Relaxed structures: LaPdZnGe2

Biaxial strain was applied to LaPdZnGe2 in the (110) plane. Positive strain is tensile. The atoms and the rest of the lattice relaxed, so that the only stress is the imposed one.

LaPdZnGe2 (I-4m2), relaxed in BEEF-vdW (VASP):
{"group": "I-4m2", "cell": {"a": 4.307, "c": 10.796}, "sites": [["Ge", "4e", 0, 0, 0.3826], ["La", "2a", 0, 0, 0], ["Pd", "2c", 0, 0.5, 0.25], ["Zn", "2d", 0, 0.5, 0.75]]}

LaPdZnGe2 (I-4m2), -2% biaxial strain in the (110) plane, relaxed in r2SCAN (our DFT code):
{"group": "F222", "cell": {"a": 5.912, "b": 6.155, "c": 10.416}, "sites": [["Ge", "8g", 0, 0, 0.3808], ["La", "4a", 0, 0, 0], ["Pd", "4d", 0.25, 0.25, 0.75], ["Zn", "4c", 0.25, 0.25, 0.25]]}

LaPdZnGe2 (I-4m2), -2% biaxial strain in the (110) plane, relaxed in PBEsol (our DFT code):
{"group": "F222", "cell": {"a": 5.845, "b": 6.086, "c": 10.357}, "sites": [["Ge", "8g", 0, 0, 0.3809], ["La", "4a", 0, 0, 0], ["Pd", "4d", 0.25, 0.25, 0.75], ["Zn", "4c", 0.25, 0.25, 0.25]]}

LaPdZnGe2 (I-4m2), -2% biaxial strain in the (110) plane, relaxed in BEEF-vdW (VASP):
{"group": "F222", "cell": {"a": 5.97, "b": 6.213, "c": 10.58}, "sites": [["Ge", "8g", 0, 0, 0.3819], ["La", "4a", 0, 0, 0], ["Pd", "4d", 0.25, 0.25, 0.75], ["Zn", "4c", 0.25, 0.25, 0.25]]}

LaPdZnGe2 (I-4m2), -2% biaxial strain in the (110) plane, relaxed in HSE06 (our DFT code):
{"group": "F222", "cell": {"a": 5.898, "b": 6.141, "c": 10.463}, "sites": [["Ge", "8g", 0, 0, 0.3814], ["La", "4a", 0, 0, 0], ["Pd", "4d", 0.25, 0.25, 0.75], ["Zn", "4c", 0.25, 0.25, 0.25]]}

LaPdZnGe2 (I-4m2), -1% biaxial strain in the (110) plane, relaxed in r2SCAN (our DFT code):
{"group": "F222", "cell": {"a": 5.973, "b": 6.091, "c": 10.522}, "sites": [["Ge", "8g", 0, 0, 0.3811], ["La", "4a", 0, 0, 0], ["Pd", "4d", 0.25, 0.25, 0.75], ["Zn", "4c", 0.25, 0.25, 0.25]]}

LaPdZnGe2 (I-4m2), -1% biaxial strain in the (110) plane, relaxed in PBEsol (our DFT code):
{"group": "F222", "cell": {"a": 5.905, "b": 6.022, "c": 10.463}, "sites": [["Ge", "8g", 0, 0, 0.3813], ["La", "4a", 0, 0, 0], ["Pd", "4d", 0.25, 0.25, 0.75], ["Zn", "4c", 0.25, 0.25, 0.25]]}

LaPdZnGe2 (I-4m2), -1% biaxial strain in the (110) plane, relaxed in BEEF-vdW (VASP):
{"group": "F222", "cell": {"a": 6.031, "b": 6.149, "c": 10.688}, "sites": [["Ge", "8g", 0, 0, 0.3823], ["La", "4a", 0, 0, 0], ["Pd", "4d", 0.25, 0.25, 0.75], ["Zn", "4c", 0.25, 0.25, 0.25]]}

LaPdZnGe2 (I-4m2), -1% biaxial strain in the (110) plane, relaxed in HSE06 (our DFT code):
{"group": "F222", "cell": {"a": 5.958, "b": 6.074, "c": 10.57}, "sites": [["Ge", "8g", 0, 0, 0.382], ["La", "4a", 0, 0, 0], ["Pd", "4d", 0.25, 0.25, 0.75], ["Zn", "4c", 0.25, 0.25, 0.25]]}

LaPdZnGe2 (I-4m2), +1% biaxial strain in the (110) plane, relaxed in r2SCAN (our DFT code):
{"group": "F222", "cell": {"a": 5.979, "b": 6.093, "c": 10.735}, "sites": [["Ge", "8g", 0, 0, 0.3815], ["La", "4a", 0, 0, 0], ["Pd", "4c", 0.25, 0.25, 0.25], ["Zn", "4d", 0.25, 0.25, 0.75]]}

LaPdZnGe2 (I-4m2), +1% biaxial strain in the (110) plane, relaxed in PBEsol (our DFT code):
{"group": "F222", "cell": {"a": 5.911, "b": 6.024, "c": 10.674}, "sites": [["Ge", "8g", 0, 0, 0.3817], ["La", "4a", 0, 0, 0], ["Pd", "4c", 0.25, 0.25, 0.25], ["Zn", "4d", 0.25, 0.25, 0.75]]}

LaPdZnGe2 (I-4m2), +1% biaxial strain in the (110) plane, relaxed in BEEF-vdW (VASP):
{"group": "F222", "cell": {"a": 6.039, "b": 6.153, "c": 10.904}, "sites": [["Ge", "8g", 0, 0, 0.3829], ["La", "4a", 0, 0, 0], ["Pd", "4c", 0.25, 0.25, 0.25], ["Zn", "4d", 0.25, 0.25, 0.75]]}

LaPdZnGe2 (I-4m2), +1% biaxial strain in the (110) plane, relaxed in HSE06 (our DFT code):
{"group": "F222", "cell": {"a": 5.97, "b": 6.078, "c": 10.784}, "sites": [["Ge", "8g", 0, 0, 0.3825], ["La", "4a", 0, 0, 0], ["Pd", "4c", 0.25, 0.25, 0.25], ["Zn", "4d", 0.25, 0.25, 0.75]]}

LaPdZnGe2 (I-4m2), +2% biaxial strain in the (110) plane, relaxed in r2SCAN (our DFT code):
{"group": "F222", "cell": {"a": 5.929, "b": 6.154, "c": 10.841}, "sites": [["Ge", "8g", 0, 0, 0.3816], ["La", "4a", 0, 0, 0], ["Pd", "4c", 0.25, 0.25, 0.25], ["Zn", "4d", 0.25, 0.25, 0.75]]}

LaPdZnGe2 (I-4m2), +2% biaxial strain in the (110) plane, relaxed in PBEsol (our DFT code):
{"group": "F222", "cell": {"a": 5.863, "b": 6.084, "c": 10.78}, "sites": [["Ge", "8g", 0, 0, 0.3818], ["La", "4a", 0, 0, 0], ["Pd", "4c", 0.25, 0.25, 0.25], ["Zn", "4d", 0.25, 0.25, 0.75]]}

LaPdZnGe2 (I-4m2), +2% biaxial strain in the (110) plane, relaxed in BEEF-vdW (VASP):
{"group": "F222", "cell": {"a": 5.991, "b": 6.213, "c": 11.012}, "sites": [["Ge", "8g", 0, 0, 0.383], ["La", "4a", 0, 0, 0], ["Pd", "4c", 0.25, 0.25, 0.25], ["Zn", "4d", 0.25, 0.25, 0.75]]}

LaPdZnGe2 (I-4m2), +2% biaxial strain in the (110) plane, relaxed in HSE06 (our DFT code):
{"group": "F222", "cell": {"a": 5.927, "b": 6.139, "c": 10.89}, "sites": [["Ge", "8g", 0, 0, 0.3825], ["La", "4a", 0, 0, 0], ["Pd", "4c", 0.25, 0.25, 0.25], ["Zn", "4d", 0.25, 0.25, 0.75]]}

LaPdZnGe2 (I-4m2), +2% biaxial strain in the (110) plane, other dimensions held, relaxed in r2SCAN (our DFT code):
{"group": "F222", "cell": {"a": 6.033, "b": 6.154, "c": 10.841}, "sites": [["Ge", "8g", 0, 0, 0.381], ["La", "4a", 0, 0, 0], ["Pd", "4c", 0.25, 0.25, 0.25], ["Zn", "4d", 0.25, 0.25, 0.75]]}

LaPdZnGe2 (I-4m2), +2% biaxial strain in the (110) plane, other dimensions held, relaxed in PBEsol (our DFT code):
{"group": "F222", "cell": {"a": 5.965, "b": 6.084, "c": 10.78}, "sites": [["Ge", "8g", 0, 0, 0.3812], ["La", "4a", 0, 0, 0], ["Pd", "4c", 0.25, 0.25, 0.25], ["Zn", "4d", 0.25, 0.25, 0.75]]}

LaPdZnGe2 (I-4m2), +2% biaxial strain in the (110) plane, other dimensions held, relaxed in BEEF-vdW (VASP):
{"group": "F222", "cell": {"a": 6.092, "b": 6.213, "c": 11.012}, "sites": [["Ge", "8g", 0, 0, 0.3826], ["La", "4a", 0, 0, 0], ["Pd", "4c", 0.25, 0.25, 0.25], ["Zn", "4d", 0.25, 0.25, 0.75]]}

LaPdZnGe2 (I-4m2), +2% biaxial strain in the (110) plane, other dimensions held, relaxed in HSE06 (our DFT code):
{"group": "F222", "cell": {"a": 6.018, "b": 6.139, "c": 10.89}, "sites": [["Ge", "8g", 0, 0, 0.3822], ["La", "4a", 0, 0, 0], ["Pd", "4c", 0.25, 0.25, 0.25], ["Zn", "4d", 0.25, 0.25, 0.75]]}
